Relaxed structures: CuAlTe2

In CuAlTe2, one Al atom in 8 was replaced by Be, Rh or Re. All runs used one cell of 32 atoms, in which the atoms and the lattice relaxed.

CuAlTe2 (I-42d), relaxed in BLYP (SIESTA):
{"group": "I-42d", "cell": {"a": 6.252, "c": 12.286}, "sites": [["Al", "4b", 0, 0, 0.5], ["Cu", "4a", 0, 0, 0], ["Te", "8d", 0.2452, 0.25, 0.125]]}

Be substituting for Al in CuAlTe2 (I-42d), 1 in 8, relaxed in r2SCAN (VASP):
{"group": "I-4", "cell": {"a": 8.521, "c": 23.785}, "sites": [["Al", "2a", 0, 0, 0], ["Al", "2c", 0, 0.5, 0.25], ["Al", "2d", 0, 0.5, 0.75], ["Al", "8g", 0.244, 0.7511, 0.6228], ["Be", "2b", 0, 0, 0.5], ["Cu", "4e", 0, 0, 0.2487], ["Cu", "4f", 0, 0.5, 0.5023], ["Cu", "8g", 0.2442, 0.249, 0.6235], ["Te", "8g", 0.0039, 0.7528, 0.8138], ["Te", "8g", 0.0041, 0.7553, 0.3126], ["Te", "8g", 0.0045, 0.2554, 0.0624], ["Te", "8g", 0.0045, 0.2413, 0.5584]]}

Be substituting for Al in CuAlTe2 (I-42d), 1 in 8, relaxed in PBEsol (VASP):
{"group": "I-4", "cell": {"a": 8.471, "c": 23.604}, "sites": [["Al", "2a", 0, 0, 0], ["Al", "2c", 0, 0.5, 0.25], ["Al", "2d", 0, 0.5, 0.75], ["Al", "8g", 0.2432, 0.7512, 0.6226], ["Be", "2b", 0, 0, 0.5], ["Cu", "4e", 0, 0, 0.2486], ["Cu", "4f", 0, 0.5, 0.5021], ["Cu", "8g", 0.2442, 0.249, 0.6234], ["Te", "8g", 0.0059, 0.7546, 0.814], ["Te", "8g", 0.0062, 0.7575, 0.3126], ["Te", "8g", 0.0064, 0.2575, 0.0625], ["Te", "8g", 0.0069, 0.2417, 0.5577]]}

Be substituting for Al in CuAlTe2 (I-42d), 1 in 8, relaxed in GAM (VASP):
{"group": "I-4", "cell": {"a": 8.772, "c": 24.288}, "sites": [["Al", "2a", 0, 0, 0], ["Al", "2c", 0, 0.5, 0.25], ["Al", "2d", 0, 0.5, 0.75], ["Al", "8g", 0.244, 0.7512, 0.623], ["Be", "2b", 0, 0, 0.5], ["Cu", "4e", 0, 0, 0.249], ["Cu", "4f", 0, 0.5, 0.5025], ["Cu", "8g", 0.2435, 0.2495, 0.6231], ["Te", "8g", 0, 0.2375, 0.5587], ["Te", "8g", 0.0003, 0.7507, 0.3127], ["Te", "8g", 0.0003, 0.7492, 0.0624], ["Te", "8g", 0.0004, 0.2513, 0.8136]]}

Rh substituting for Al in CuAlTe2 (I-42d), 1 in 8, relaxed in r2SCAN (VASP):
{"group": "I-4", "cell": {"a": 8.581, "c": 23.586}, "sites": [["Al", "2a", 0, 0, 0], ["Al", "2c", 0, 0.5, 0.25], ["Al", "2d", 0, 0.5, 0.75], ["Al", "8g", 0.2439, 0.7477, 0.6226], ["Cu", "4e", 0, 0, 0.2502], ["Cu", "4f", 0, 0.5, 0.5001], ["Cu", "8g", 0.2441, 0.2503, 0.6242], ["Rh", "2b", 0, 0, 0.5], ["Te", "8g", 0.0019, 0.7546, 0.3135], ["Te", "8g", 0.0041, 0.253, 0.063], ["Te", "8g", 0.0046, 0.7534, 0.8129], ["Te", "8g", 0.0079, 0.2533, 0.5577]]}

Rh substituting for Al in CuAlTe2 (I-42d), 1 in 8, relaxed in PBEsol (VASP):
{"group": "I-4", "cell": {"a": 8.534, "c": 23.411}, "sites": [["Al", "2a", 0, 0, 0], ["Al", "2c", 0, 0.5, 0.25], ["Al", "2d", 0, 0.5, 0.75], ["Al", "8g", 0.2423, 0.7476, 0.6222], ["Cu", "4e", 0, 0, 0.2501], ["Cu", "4f", 0, 0.5, 0.0005], ["Cu", "8g", 0.2451, 0.2499, 0.6244], ["Rh", "2b", 0, 0, 0.5], ["Te", "8g", 0.0035, 0.7567, 0.3135], ["Te", "8g", 0.0058, 0.2549, 0.0631], ["Te", "8g", 0.0065, 0.7554, 0.813], ["Te", "8g", 0.0113, 0.2533, 0.557]]}

Rh substituting for Al in CuAlTe2 (I-42d), 1 in 8, relaxed in GAM (VASP):
{"group": "I-4", "cell": {"a": 8.828, "c": 24.174}, "sites": [["Al", "2a", 0, 0, 0], ["Al", "2c", 0, 0.5, 0.25], ["Al", "2d", 0, 0.5, 0.75], ["Al", "8g", 0.2453, 0.7468, 0.6231], ["Cu", "4e", 0, 0, 0.2507], ["Cu", "4f", 0, 0.5, 0.5018], ["Cu", "8g", 0.2445, 0.2504, 0.6242], ["Rh", "2b", 0, 0, 0.5], ["Te", "8g", 0.0008, 0.751, 0.0626], ["Te", "8g", 0.0013, 0.7493, 0.8127], ["Te", "8g", 0.0022, 0.2492, 0.5583], ["Te", "8g", 0.0027, 0.2501, 0.3135]]}

Re substituting for Al in CuAlTe2 (I-42d), 1 in 8, relaxed in r2SCAN (VASP):
{"group": "I-4", "cell": {"a": 8.556, "c": 23.886}, "sites": [["Al", "2a", 0, 0, 0], ["Al", "2c", 0, 0.5, 0.25], ["Al", "2d", 0, 0.5, 0.75], ["Al", "8g", 0.2484, 0.7491, 0.625], ["Cu", "4e", 0, 0, 0.2502], ["Cu", "4f", 0, 0.5, 0.5016], ["Cu", "8g", 0.2494, 0.7498, 0.3754], ["Re", "2b", 0, 0, 0.5], ["Te", "8g", 0.0027, 0.2545, 0.0622], ["Te", "8g", 0.0036, 0.7538, 0.3126], ["Te", "8g", 0.0056, 0.2494, 0.5614], ["Te", "8g", 0.0057, 0.7538, 0.8126]]}

Re substituting for Al in CuAlTe2 (I-42d), 1 in 8, relaxed in PBEsol (VASP):
{"group": "I-4", "cell": {"a": 8.507, "c": 23.717}, "sites": [["Al", "2a", 0, 0, 0], ["Al", "2c", 0, 0.5, 0.25], ["Al", "2d", 0, 0.5, 0.75], ["Al", "8g", 0.2478, 0.7489, 0.6249], ["Cu", "4e", 0, 0, 0.2502], ["Cu", "4f", 0, 0.5, 0.5016], ["Cu", "8g", 0.2491, 0.7495, 0.3755], ["Re", "2b", 0, 0, 0.5], ["Te", "8g", 0.0044, 0.2568, 0.0621], ["Te", "8g", 0.0057, 0.7559, 0.3126], ["Te", "8g", 0.0081, 0.2494, 0.5609], ["Te", "8g", 0.0083, 0.7558, 0.8127]]}

Re substituting for Al in CuAlTe2 (I-42d), 1 in 8, relaxed in GAM (VASP):
{"group": "I-4", "cell": {"a": 8.808, "c": 24.389}, "sites": [["Al", "2a", 0, 0, 0], ["Al", "2c", 0, 0.5, 0.25], ["Al", "2d", 0, 0.5, 0.75], ["Al", "8g", 0.2479, 0.7496, 0.6249], ["Cu", "4e", 0, 0, 0.2499], ["Cu", "4f", 0, 0.5, 0.5008], ["Cu", "8g", 0.2486, 0.7508, 0.3753], ["Re", "2b", 0, 0, 0.5], ["Te", "8g", 0.0007, 0.2415, 0.5602], ["Te", "8g", 0.0009, 0.2503, 0.3123], ["Te", "8g", 0.0016, 0.7486, 0.813], ["Te", "8g", 0.0016, 0.7505, 0.0624]]}

Re substituting for Al in CuAlTe2 (I-42d), 1 in 8, relaxed in BLYP (SIESTA):
{"group": "I-4", "cell": {"a": 8.816, "c": 24.63}, "sites": [["Al", "2a", 0, 0, 0], ["Al", "2c", 0, 0.5, 0.25], ["Al", "2d", 0, 0.5, 0.75], ["Al", "8g", 0.2477, 0.7496, 0.6249], ["Cu", "4e", 0, 0, 0.2502], ["Cu", "4f", 0, 0.5, 0.5009], ["Cu", "8g", 0.2498, 0.7501, 0.3752], ["Re", "2b", 0, 0, 0.5], ["Te", "8g", 0.0017, 0.2529, 0.0624], ["Te", "8g", 0.0026, 0.7525, 0.3125], ["Te", "8g", 0.004, 0.7525, 0.8125], ["Te", "8g", 0.0051, 0.2478, 0.5609]]}
